Trigonal Pt3In4 from first principles

Pt3In4 was built from Rh3In4 (R-3m) by replacing Rh by Pt.

Method
The geometry is from r2SCAN (our DFT code, 500 eV cutoff) under symmetry constraints. Values from PBEsol (our DFT code) and the machine-learned potential MACE-MPA-0 follow a separate relaxation.

Computing times, on virtual CPUs of a shared AMD EPYC server
Method | k-points | One run
r2SCAN (our DFT code) | 9×9×9 | 90 s on 1 CPU
r2SCAN (GPAW) | 9×9×9 | not given
PBEsol (our DFT code) | 9×9×9 | 43 s on 1 CPU
OFR2 (VASP) | 9×9×9 | not given
HISS (our DFT code) | 7×7×7 | 58 s on 8 CPUs
HSE06 (our DFT code) | 7×7×7 | 34 s on 8 CPUs
MACE-MPA-0 | n/a | under 1 s on 1 CPU
One run is the wall time to compute the 7-atom cell from scratch, at fixed geometry with those k-points, plus any analysis of its bands, orbitals and charges, which differs between methods.

The density of states is a broadened average over interpolated bands, and can be 20% or more from the value at the Fermi level itself.

Structure
data_Pt3In4
_symmetry_space_group_name_H-M 'R-3m'
_symmetry_Int_Tables_number 166
_cell_length_a 4.591
_cell_length_b 4.591
_cell_length_c 22.447
_cell_angle_alpha 90
_cell_angle_beta 90
_cell_angle_gamma 120
loop_
_atom_site_label
_atom_site_fract_x
_atom_site_fract_y
_atom_site_fract_z
Pt1 0 0 0
Pt2 0 0 0.248
In1 0 0 0.1274
In2 0 0 0.3774

Properties
Property | r2SCAN | PBEsol | MACE-MPA-0
Formation energy (eV/atom) | −0.534 | −0.433 | −0.458
Volume per atom (Å³) | 19.51 | 19.20 | 20.02
Density of states at E_F (states/eV per atom) | 0.33 | 0.37 | n/a
Highest phonon at Γ (cm⁻¹) | n/a | 168 | 160

It has no band gap in r2SCAN. It has none in HISS or HSE06 either.

Stability
At 0 K, PBEsol finds it unstable against strain.